Relaxed structures: TiAsCl

One point defect at a time was put into a sheet of TiAsCl: Cl vacancy; Ti-on-Cl antisite; As vacancy. The perfect cell has 36 atoms. Its lattice was held, and the atoms relaxed.

A sheet of TiAsCl, relaxed in PBEsol:
36
Lattice="0 11.9677 0 -10.3643 -5.9838 0 0 0 16.0493" pbc="T T F"
As -8.637 -2.992 6.515
As -5.182 -2.992 6.515
As -6.91 0 6.515
As -3.455 0 6.515
As 0 0 6.515
As -8.637 2.992 6.515
As -5.182 2.992 6.515
As -1.727 2.992 6.515
As -6.91 5.984 6.515
As -3.455 5.984 6.515
As 0 5.984 6.515
As -1.727 8.976 6.515
Ti -8.637 -4.987 7.958
Ti -6.91 -1.995 7.958
Ti -3.455 -1.995 7.958
Ti -8.637 0.997 7.958
Ti -5.182 0.997 7.958
Ti -1.727 0.997 7.958
Ti -6.91 3.989 7.958
Ti -3.455 3.989 7.958
Ti 0 3.989 7.958
Ti -5.182 6.981 7.958
Ti -1.727 6.981 7.958
Ti 0 9.973 7.958
Cl -6.91 -3.989 9.536
Cl -8.637 -0.997 9.536
Cl -5.182 -0.997 9.536
Cl -1.727 -0.997 9.536
Cl -6.91 1.995 9.536
Cl -3.455 1.995 9.536
Cl 0 1.995 9.536
Cl -8.637 4.987 9.536
Cl -5.182 4.987 9.536
Cl -1.727 4.987 9.536
Cl -3.455 7.978 9.536
Cl 0 7.978 9.536

A neutral Cl vacancy in a sheet of TiAsCl, 36-atom cell, spin-polarized, relaxed in PBEsol:
35
Lattice="0 11.9677 0 -10.3643 -5.9838 0 0 0 16.0493" pbc="T T F"
As -3.591 -0.079 6.387
As -6.773 5.905 6.387
As 0 6.141 6.387
As -5.242 -3.007 6.522
As -6.953 -0.044 6.522
As -5.122 2.977 6.522
As -8.654 3.052 6.522
As -3.411 5.939 6.522
As -1.711 9.036 6.522
As -8.773 -3.071 6.61
As 0 0.157 6.61
As -1.591 2.913 6.61
Ti -1.998 0.841 7.891
Ti 0 4.302 7.891
Ti -8.366 6.825 7.891
Ti -7.017 -2.056 7.98
Ti -5.286 0.949 7.968
Ti -8.627 1.111 7.968
Ti -6.816 3.924 7.968
Ti -3.348 3.927 7.98
Ti -5.079 6.932 7.968
Ti -1.737 7.095 7.968
Ti -3.549 9.908 7.968
Ti 0 10.097 7.98
Cl -8.701 -0.98 9.547
Cl -5.242 -1.032 9.542
Cl -1.775 -0.95 9.547
Cl -3.438 1.93 9.547
Cl -8.59 5.034 9.547
Cl -5.122 4.952 9.542
Cl -1.663 5.004 9.547
Cl -6.927 7.914 9.547
Cl 0 8.048 9.542
Cl -6.91 1.995 9.551
Cl -3.455 7.978 9.551

A neutral Ti-on-Cl antisite in a sheet of TiAsCl, 36-atom cell, relaxed in PBEsol:
36
Lattice="0 11.9677 0 -10.3643 -5.9838 0 0 0 16.0493" pbc="T T F"
As -4.075 -0.358 6.311
As -6.289 5.626 6.311
As 0 6.7 6.311
As -8.766 -3.066 6.603
As -5.26 -3.036 6.557
As -6.986 -0.046 6.557
As 0 0.149 6.603
As -5.104 2.948 6.557
As -1.598 2.917 6.603
As -8.638 3.081 6.557
As -3.378 5.938 6.557
As -1.726 9.065 6.557
Ti -2.269 0.684 7.558
Ti 0 4.615 7.558
Ti -8.095 6.668 7.558
Ti -6.978 -2.034 8.039
Ti -3.386 3.95 8.039
Ti 0 10.052 8.039
Ti -5.372 0.94 8.201
Ti -8.592 1.19 8.201
Ti -6.765 3.854 8.201
Ti -4.993 6.924 8.201
Ti -1.773 7.174 8.201
Ti -3.599 9.837 8.201
Ti 0 1.995 8.441
Cl -8.796 -0.962 9.495
Cl -1.838 -0.878 9.495
Cl -3.406 1.839 9.495
Cl -1.569 5.022 9.495
Cl -8.527 5.106 9.495
Cl -6.958 7.823 9.495
Cl -5.326 -1.08 9.699
Cl -5.038 4.904 9.699
Cl 0 8.145 9.699
Cl -6.91 1.995 9.763
Cl -3.455 7.978 9.763

A neutral As vacancy in a sheet of TiAsCl, 36-atom cell, relaxed in PBEsol:
35
Lattice="0 11.9677 0 -10.3643 -5.9838 0 0 0 16.0493" pbc="T T F"
As -8.601 -3.059 6.496
As -5.12 -2.956 6.486
As -6.91 0 6.488
As -3.414 0.065 6.496
As -1.763 2.924 6.496
As -8.713 2.995 6.496
As -5.244 3.028 6.486
As 0 5.912 6.486
As -6.95 6.049 6.496
As -3.455 5.984 6.488
As -1.651 8.978 6.496
Ti -6.852 -1.992 7.948
Ti -8.663 0.946 7.948
Ti -5.213 1.046 7.948
Ti -3.512 3.992 7.948
Ti -1.701 6.93 7.948
Ti -5.151 7.029 7.948
Ti -3.361 -1.94 7.951
Ti 0 3.881 7.951
Ti -7.004 4.043 7.951
Ti -8.52 -4.919 8.075
Ti -1.845 1.065 8.075
Ti 0 9.838 8.075
Cl -8.643 -1.002 9.511
Cl -5.175 -1 9.511
Cl -1.705 -0.984 9.545
Cl -6.911 2.003 9.511
Cl 0 1.969 9.545
Cl -8.659 4.999 9.545
Cl -5.19 4.983 9.511
Cl -1.721 4.982 9.511
Cl -3.454 7.986 9.511
Cl -6.896 -3.981 9.58
Cl -3.468 2.002 9.58
Cl 0 7.963 9.58
